Relaxed structures: In2Ga6As5Sb3

In In2Ga6As5Sb3, one As atom in 15 (site 3 of 5) was replaced by P, S or Ge. All runs used one cell of 48 atoms, in which the atoms and the lattice relaxed.

P substituting for As (site 3 of 5) in In2Ga6As5Sb3 (P3m1), 1 in 15, relaxed in r2SCAN:
{"group": "P31m", "cell": {"a": 7.242, "c": 27.848}, "sites": [["As", "1a", 0, 0, 0.3511], ["As", "1a", 0, 0, 0.8287], ["As", "2b", "1/3", "2/3", 0.3516], ["As", "2b", "1/3", "2/3", 0.5965], ["As", "2b", "1/3", "2/3", 0.828], ["As", "3c", 0, 0.6665, 0.2353], ["As", "3c", 0, 0.6683, 0.712], ["Ga", "1a", 0, 0, 0.2624], ["Ga", "1a", 0, 0, 0.5107], ["Ga", "1a", 0, 0, 0.7397], ["Ga", "2b", "1/3", "2/3", 0.2628], ["Ga", "2b", "1/3", "2/3", 0.5081], ["Ga", "2b", "1/3", "2/3", 0.7386], ["Ga", "3c", 0, 0.6662, 0.8551], ["Ga", "3c", 0, 0.6677, 0.3787], ["Ga", "3c", 0, 0.6751, 0.623], ["In", "1a", 0, 0, 0.9956], ["In", "2b", "1/3", "2/3", 0.9958], ["In", "3c", 0, 0.6667, 0.1411], ["P", "1a", 0, 0, 0.5965], ["Sb", "1a", 0, 0, 0.0956], ["Sb", "2b", "1/3", "2/3", 0.0957], ["Sb", "3c", 0, 0.6663, 0.9506], ["Sb", "3c", 0, 0.6685, 0.4742]]}

P substituting for As (site 3 of 5) in In2Ga6As5Sb3 (P3m1), 1 in 15, relaxed in PBEsol:
{"group": "P31m", "cell": {"a": 7.22, "c": 27.736}, "sites": [["As", "1a", 0, 0, 0.171], ["As", "1a", 0, 0, 0.6488], ["As", "2b", "1/3", "2/3", 0.1719], ["As", "2b", "1/3", "2/3", 0.4034], ["As", "2b", "1/3", "2/3", 0.6482], ["As", "3c", 0, 0.6665, 0.7645], ["As", "3c", 0, 0.6684, 0.288], ["Ga", "1a", 0, 0, 0.2604], ["Ga", "1a", 0, 0, 0.4891], ["Ga", "1a", 0, 0, 0.7377], ["Ga", "2b", "1/3", "2/3", 0.2616], ["Ga", "2b", "1/3", "2/3", 0.4919], ["Ga", "2b", "1/3", "2/3", 0.7373], ["Ga", "3c", 0, 0.6661, 0.1452], ["Ga", "3c", 0, 0.6678, 0.6214], ["Ga", "3c", 0, 0.6755, 0.3774], ["In", "1a", 0, 0, 0.0043], ["In", "2b", "1/3", "2/3", 0.0041], ["In", "3c", 0, 0.6667, 0.8587], ["P", "1a", 0, 0, 0.4033], ["Sb", "1a", 0, 0, 0.9044], ["Sb", "2b", "1/3", "2/3", 0.9043], ["Sb", "3c", 0, 0.6663, 0.0495], ["Sb", "3c", 0, 0.6687, 0.5258]]}

S substituting for As (site 3 of 5) in In2Ga6As5Sb3 (P3m1), 1 in 15, spin-polarized, relaxed in r2SCAN:
{"group": "P31m", "cell": {"a": 7.289, "c": 27.716}, "sites": [["As", "1a", 0, 0, 0.3511], ["As", "1a", 0, 0, 0.8291], ["As", "2b", "1/3", "2/3", 0.3521], ["As", "2b", "1/3", "2/3", 0.5963], ["As", "2b", "1/3", "2/3", 0.8283], ["As", "3c", 0, 0.3307, 0.7124], ["As", "3c", 0, 0.3336, 0.2353], ["Ga", "1a", 0, 0, 0.2616], ["Ga", "1a", 0, 0, 0.5097], ["Ga", "1a", 0, 0, 0.7399], ["Ga", "2b", "1/3", "2/3", 0.2623], ["Ga", "2b", "1/3", "2/3", 0.508], ["Ga", "2b", "1/3", "2/3", 0.7387], ["Ga", "3c", 0, 0.3315, 0.3783], ["Ga", "3c", 0, 0.3339, 0.8549], ["Ga", "3c", 0, 0.3377, 0.6237], ["In", "1a", 0, 0, 0.9951], ["In", "2b", "1/3", "2/3", 0.9952], ["In", "3c", 0, 0.3335, 0.1403], ["S", "1a", 0, 0, 0.5969], ["Sb", "1a", 0, 0, 0.0958], ["Sb", "2b", "1/3", "2/3", 0.0958], ["Sb", "3c", 0, 0.3324, 0.4749], ["Sb", "3c", 0, 0.3335, 0.9508]]}

S substituting for As (site 3 of 5) in In2Ga6As5Sb3 (P3m1), 1 in 15, spin-polarized, relaxed in PBEsol:
{"group": "P31m", "cell": {"a": 7.264, "c": 27.596}, "sites": [["As", "1a", 0, 0, 0.1707], ["As", "1a", 0, 0, 0.6488], ["As", "2b", "1/3", "2/3", 0.1719], ["As", "2b", "1/3", "2/3", 0.4034], ["As", "2b", "1/3", "2/3", 0.6476], ["As", "3c", 0, 0.3304, 0.2875], ["As", "3c", 0, 0.3337, 0.7645], ["Ga", "1a", 0, 0, 0.2602], ["Ga", "1a", 0, 0, 0.49], ["Ga", "1a", 0, 0, 0.7385], ["Ga", "2b", "1/3", "2/3", 0.262], ["Ga", "2b", "1/3", "2/3", 0.4919], ["Ga", "2b", "1/3", "2/3", 0.7376], ["Ga", "3c", 0, 0.3313, 0.6217], ["Ga", "3c", 0, 0.3342, 0.1455], ["Ga", "3c", 0, 0.3358, 0.3767], ["In", "1a", 0, 0, 0.005], ["In", "2b", "1/3", "2/3", 0.0047], ["In", "3c", 0, 0.3334, 0.8595], ["S", "1a", 0, 0, 0.4027], ["Sb", "1a", 0, 0, 0.9043], ["Sb", "2b", "1/3", "2/3", 0.9042], ["Sb", "3c", 0, 0.3323, 0.525], ["Sb", "3c", 0, 0.3338, 0.0494]]}

S substituting for As (site 3 of 5) in In2Ga6As5Sb3 (P3m1), 1 in 15, spin-polarized, relaxed in HSE06:
{"group": "P31m", "cell": {"a": 7.302, "c": 27.73}, "sites": [["As", "1a", 0, 0, 0.3506], ["As", "1a", 0, 0, 0.8296], ["As", "2b", "1/3", "2/3", 0.3516], ["As", "2b", "1/3", "2/3", 0.5965], ["As", "2b", "1/3", "2/3", 0.8288], ["As", "3c", 0, 0.3307, 0.7128], ["As", "3c", 0, 0.3336, 0.2343], ["Ga", "1a", 0, 0, 0.2609], ["Ga", "1a", 0, 0, 0.5098], ["Ga", "1a", 0, 0, 0.7405], ["Ga", "2b", "1/3", "2/3", 0.2616], ["Ga", "2b", "1/3", "2/3", 0.508], ["Ga", "2b", "1/3", "2/3", 0.7392], ["Ga", "3c", 0, 0.3315, 0.3783], ["Ga", "3c", 0, 0.3339, 0.856], ["Ga", "3c", 0, 0.3376, 0.6239], ["In", "1a", 0, 0, 0.995], ["In", "2b", "1/3", "2/3", 0.9951], ["In", "3c", 0, 0.3334, 0.139], ["S", "1a", 0, 0, 0.597], ["Sb", "1a", 0, 0, 0.0956], ["Sb", "2b", "1/3", "2/3", 0.0956], ["Sb", "3c", 0, 0.3323, 0.475], ["Sb", "3c", 0, 0.3336, 0.9516]]}

Ge substituting for As (site 3 of 5) in In2Ga6As5Sb3 (P3m1), 1 in 15, relaxed in r2SCAN:
{"group": "P31m", "cell": {"a": 7.228, "c": 28.022}, "sites": [["As", "1a", 0, 0, 0.351], ["As", "1a", 0, 0, 0.8282], ["As", "2b", "1/3", "2/3", 0.3504], ["As", "2b", "1/3", "2/3", 0.5972], ["As", "2b", "1/3", "2/3", 0.8287], ["As", "3c", 0, 0.3331, 0.2349], ["As", "3c", 0, 0.3352, 0.7121], ["Ga", "1a", 0, 0, 0.2631], ["Ga", "1a", 0, 0, 0.5102], ["Ga", "1a", 0, 0, 0.7385], ["Ga", "2b", "1/3", "2/3", 0.2626], ["Ga", "2b", "1/3", "2/3", 0.5097], ["Ga", "2b", "1/3", "2/3", 0.7394], ["Ga", "3c", 0, 0.3279, 0.6225], ["Ga", "3c", 0, 0.3329, 0.8548], ["Ga", "3c", 0, 0.3346, 0.3788], ["Ge", "1a", 0, 0, 0.5966], ["In", "1a", 0, 0, 0.9963], ["In", "2b", "1/3", "2/3", 0.9962], ["In", "3c", 0, 0.3332, 0.1416], ["Sb", "1a", 0, 0, 0.0955], ["Sb", "2b", "1/3", "2/3", 0.0955], ["Sb", "3c", 0, 0.3326, 0.4732], ["Sb", "3c", 0, 0.3332, 0.9506]]}

Ge substituting for As (site 3 of 5) in In2Ga6As5Sb3 (P3m1), 1 in 15, relaxed in PBEsol:
{"group": "P31m", "cell": {"a": 7.206, "c": 27.909}, "sites": [["As", "1a", 0, 0, 0.3515], ["As", "1a", 0, 0, 0.8279], ["As", "2b", "1/3", "2/3", 0.3508], ["As", "2b", "1/3", "2/3", 0.5975], ["As", "2b", "1/3", "2/3", 0.8286], ["As", "3c", 0, 0.333, 0.2355], ["As", "3c", 0, 0.3354, 0.7122], ["Ga", "1a", 0, 0, 0.2632], ["Ga", "1a", 0, 0, 0.5104], ["Ga", "1a", 0, 0, 0.7378], ["Ga", "2b", "1/3", "2/3", 0.2627], ["Ga", "2b", "1/3", "2/3", 0.5098], ["Ga", "2b", "1/3", "2/3", 0.739], ["Ga", "3c", 0, 0.3286, 0.6226], ["Ga", "3c", 0, 0.3328, 0.854], ["Ga", "3c", 0, 0.3347, 0.3783], ["Ge", "1a", 0, 0, 0.597], ["In", "1a", 0, 0, 0.9964], ["In", "2b", "1/3", "2/3", 0.9963], ["In", "3c", 0, 0.3332, 0.1423], ["Sb", "1a", 0, 0, 0.0956], ["Sb", "2b", "1/3", "2/3", 0.0956], ["Sb", "3c", 0, 0.3325, 0.4729], ["Sb", "3c", 0, 0.3331, 0.9501]]}
